Orthorhombic Sb2Ga3BP6 from first principles

Sb2Ga3BP6 was built from In2Ga3BAs6 (Pmm2; itself made from InAs by substitution) by replacing As by P, then replacing In by Sb.

How was it computed?
We optimised the atoms and lattice with plane-wave r2SCAN in our DFT code, keeping the symmetry. We then ran the hybrid HSE06 (VASP) on the result. For comparison we relaxed it with vdW-DF2 (VASP).

Computing times, on virtual CPUs of a shared AMD EPYC server
Method | k-points | One run
r2SCAN (our DFT code) | 9×9×2 | 88 s on 1 CPU
vdW-DF2 (VASP) | 9×9×2 | not given
r2SCAN+D4 (VASP) | 9×9×2 | not given
HSE06 (VASP) | 8×8×2 | not given
One run is the wall time to compute the 12-atom cell from scratch, at fixed geometry with those k-points, plus any analysis of its bands, orbitals and charges, which differs between methods. HSE06 (VASP) takes its exact exchange from every second k-point along each axis.

A machine-learned potential finds that this structure, once disturbed, distorts and gains at least 65 meV per atom. The formation energy's elemental references include orthorhombic P. HSE06 tends to make a metal's bands too wide and its moments too large, so a GGA is often nearer to measurement. vdW-DF2 is the second nonlocal van der Waals functional, made for molecules. The density of states is a broadened average over interpolated bands, and can be 20% or more from the value at the Fermi level itself.

Where are the atoms?
data_Sb2Ga3BP6
_symmetry_space_group_name_H-M 'Pmm2'
_symmetry_Int_Tables_number 25
_cell_length_a 3.698
_cell_length_b 3.709
_cell_length_c 18.235
_cell_angle_alpha 90
_cell_angle_beta 90
_cell_angle_gamma 90
loop_
_atom_site_label
_atom_site_fract_x
_atom_site_fract_y
_atom_site_fract_z
B1 0.5 0 0.4254
Ga1 0 0.5 0.2893
Ga2 0 0.5 0.5616
Ga3 0.5 0 0.7159
P1 0 0 0.0086
P2 0.5 0.5 0.2127
P3 0 0 0.3673
P4 0.5 0.5 0.4834
P5 0 0 0.6384
P6 0.5 0.5 0.7931
Sb1 0.5 0 0.1108
Sb2 0 0.5 0.8934

What does the calculation predict?
Property | r2SCAN | HSE06 | vdW-DF2
Formation energy (eV/atom) | −0.038 | n/a | 0.015
Volume per atom (Å³) | 20.84 | n/a | 23.12
Density of states within 0.4 eV of E_F (states/eV per atom) | 0.13 | 0.09 | 0.17
Highest phonon at Γ (cm⁻¹) | 632 | n/a | n/a

It has no band gap in r2SCAN. It has none in HSE06 either. The machine-learned potential PET-MAD-S 1.6 has no result, as it relaxes the crystal to another structure.

What is known of its stability?
At 0 K, r2SCAN finds it unstable, with imaginary vibration at the zone centre (down to 43i cm⁻¹).